Relaxed structures: SrCrF6

In SrCrF6, every Sr atom was replaced by Ca or Pb. Each began in the structure of SrCrF6, and the atoms and the lattice relaxed within its symmetry.

SrCrF6 (R-3m), spin-polarized, relaxed in r2SCAN (VASP):
{"group": "R-3m", "cell": {"a": 7.103, "c": 6.843}, "sites": [["Cr", "3b", 0, 0, 0.5], ["F", "18h", 0.0956, 0.5478, 0.3273], ["Sr", "3a", 0, 0, 0]]}

SrCrF6 (R-3m), spin-polarized, relaxed in mBEEF (VASP):
{"group": "R-3m", "cell": {"a": 7.182, "c": 6.933}, "sites": [["Cr", "3b", 0, 0, 0.5], ["F", "18h", 0.0981, 0.5491, 0.3252], ["Sr", "3a", 0, 0, 0]]}

CaCrF6 (R-3m), spin-polarized, unstable to distortion according to a learned potential, relaxed in r2SCAN (VASP):
{"group": "R-3m", "cell": {"a": 6.909, "c": 6.709}, "sites": [["Ca", "3a", 0, 0, 0], ["Cr", "3b", 0, 0, 0.5], ["F", "18h", 0.0901, 0.5451, 0.3311]]}

CaCrF6 (R-3m), spin-polarized, unstable to distortion according to a learned potential, relaxed in PBEsol (Quantum ESPRESSO):
{"group": "R-3m", "cell": {"a": 6.914, "c": 6.678}, "sites": [["Ca", "3a", 0, 0, 0], ["Cr", "3b", 0, 0, 0.5], ["F", "18h", 0.0913, 0.5456, 0.331]]}

CaCrF6 (R-3m), spin-polarized, unstable to distortion according to a learned potential, relaxed in mBEEF (VASP):
{"group": "R-3m", "cell": {"a": 6.98, "c": 6.762}, "sites": [["Ca", "3a", 0, 0, 0], ["Cr", "3b", 0, 0, 0.5], ["F", "18h", 0.0926, 0.5463, 0.3298]]}

PbCrF6 (R-3m), spin-polarized, unstable to distortion according to a learned potential, relaxed in PBEsol (Quantum ESPRESSO):
{"group": "R-3m", "cell": {"a": 7.157, "c": 6.847}, "sites": [["Cr", "3b", 0, 0, 0.5], ["F", "18h", 0.0987, 0.5494, 0.3274], ["Pb", "3a", 0, 0, 0]]}

PbCrF6 (R-3m), spin-polarized, unstable to distortion according to a learned potential, relaxed in mBEEF (VASP):
{"group": "R-3m", "cell": {"a": 7.237, "c": 6.979}, "sites": [["Cr", "3b", 0, 0, 0.5], ["F", "18h", 0.0998, 0.5499, 0.3245], ["Pb", "3a", 0, 0, 0]]}

CaCrF6 (R-3m), held on the lattice of SrCrF6, spin-polarized, relaxed in r2SCAN (VASP):
{"group": "R-3m", "cell": {"a": 7.102, "c": 6.843}, "sites": [["Ca", "3a", 0, 0, 0], ["Cr", "3b", 0, 0, 0.5], ["F", "18h", 0.0951, 0.5476, 0.3289]]}

CaCrF6 (R-3m), held on the lattice of SrCrF6, spin-polarized, relaxed in PBEsol (Quantum ESPRESSO):
{"group": "R-3m", "cell": {"a": 7.103, "c": 6.807}, "sites": [["Ca", "3a", 0, 0, 0], ["Cr", "3b", 0, 0, 0.5], ["F", "18h", 0.0965, 0.5482, 0.3292]]}

CaCrF6 (R-3m), held on the lattice of SrCrF6, spin-polarized, relaxed in mBEEF (VASP):
{"group": "R-3m", "cell": {"a": 7.182, "c": 6.932}, "sites": [["Ca", "3a", 0, 0, 0], ["Cr", "3b", 0, 0, 0.5], ["F", "18h", 0.0978, 0.5489, 0.3271]]}
